Relaxed structures: In2SbBi

In In2SbBi, every In atom was replaced by Al or Tl. Each began in the structure of In2SbBi, and the atoms and the lattice relaxed within its symmetry.

Tl2SbBi (P4/mmm), held on the lattice of In2SbBi, relaxed in PBE+D3(BJ) (VASP):
{"group": "P4/mmm", "cell": {"a": 4.87, "c": 4.817}, "sites": [["Bi", "1b", 0, 0, 0.5], ["Sb", "1d", 0.5, 0.5, 0.5], ["Tl", "2f", 0, 0.5, 0]]}
